Relaxed structures: TaSbO5

In TaSbO5, one Sb atom in 4 was replaced by Ti, Zr or Sn. All runs used one cell of 28 atoms, in which the atoms and the lattice relaxed.

Ti substituting for Sb in TaSbO5 (Pm), 1 in 4, spin-polarized, relaxed in PBE (VASP):
28
Lattice="0 -7.7381 0 1.9962 -3.869 6.531 -7.7739 3.869 0.0581" pbc="T T T"
O -4.861 -3.869 0.838
O -4.845 0 0.831
O -0.963 0 0.805
O -0.969 -3.869 0.928
O -2.93 -5.807 1.343
O -2.93 -1.931 1.343
Ta -6.787 -3.869 1.45
Ta -2.864 -3.869 1.408
O -6.763 -1.94 1.392
Ta -6.841 0 1.411
Ta -2.911 0 1.419
O -6.763 1.94 1.392
O -2.869 -7.738 3.296
O 0.982 -7.738 3.278
O -2.921 -3.869 3.294
O -6.758 0 3.299
Ti 1.005 -7.738 5.138
O 1.014 -9.647 5.188
O -2.865 -5.804 5.156
O 1.014 -5.829 5.188
Sb 1.018 -3.869 5.199
O -2.865 -1.934 5.156
Sb -2.838 -7.738 5.268
Sb -2.907 -3.869 5.259
O -4.798 -7.738 5.747
O -0.896 -7.738 5.737
O -0.936 -3.869 5.72
O -4.843 -3.869 5.766

Zr substituting for Sb in TaSbO5 (Pm), 1 in 4, spin-polarized, relaxed in PBE (VASP):
28
Lattice="0 -7.7992 0 2.0196 -3.8996 6.5913 -7.8365 3.8996 0.05" pbc="T T T"
O -0.988 0 0.791
O -4.911 -3.9 0.858
O -4.859 0 0.873
O -0.987 -3.9 0.963
O -6.844 -1.948 1.334
O -6.844 1.948 1.334
O -2.943 -5.851 1.401
Ta -6.862 -3.9 1.391
O -2.943 -1.949 1.401
Ta -6.879 0 1.426
Ta -2.919 0 1.449
Ta -2.909 -3.9 1.453
O 0.957 -7.799 3.192
O -2.862 -7.799 3.338
O -2.948 -3.9 3.349
O -6.799 0 3.297
O 1.022 -9.8 5.192
Zr 1.022 -7.799 5.201
O -2.854 -5.85 5.201
O 1.022 -5.798 5.192
Sb 1.024 -3.9 5.229
O -2.854 -1.949 5.201
Sb -2.872 -7.799 5.323
Sb -2.884 -3.9 5.331
O -4.826 -7.799 5.761
O -4.798 -3.9 5.841
O -0.939 -3.9 5.803
O -0.961 -7.799 5.854

Sn substituting for Sb in TaSbO5 (Pm), 1 in 4, spin-polarized, relaxed in PBE (VASP):
28
Lattice="0 -7.7816 0 2.0021 -3.8908 6.5807 -7.8111 3.8908 0.0632" pbc="T T T"
O -0.979 0 0.802
O -4.879 -3.891 0.864
O -0.977 -3.891 0.9
O -4.858 0 0.87
O -2.923 -5.838 1.397
Ta -6.827 -3.891 1.443
O -6.817 -1.943 1.364
O -2.923 -1.943 1.397
Ta -2.916 0 1.449
O -6.817 1.943 1.364
Ta -2.906 -3.891 1.45
Ta -6.842 0 1.451
O -2.88 -7.782 3.333
O -6.829 -3.891 3.284
O -2.92 -3.891 3.339
O -6.802 0 3.325
O 0.992 -9.773 5.142
O 0.992 -5.79 5.142
Sn 1.011 -7.782 5.234
O -2.869 -5.837 5.195
Sb 1.013 -3.891 5.244
O -2.869 -1.945 5.195
Sb -2.877 -7.782 5.311
Sb -2.894 -3.891 5.313
O -4.825 -7.782 5.79
O -0.962 -7.782 5.838
O -4.807 -3.891 5.84
O -0.947 -3.891 5.802
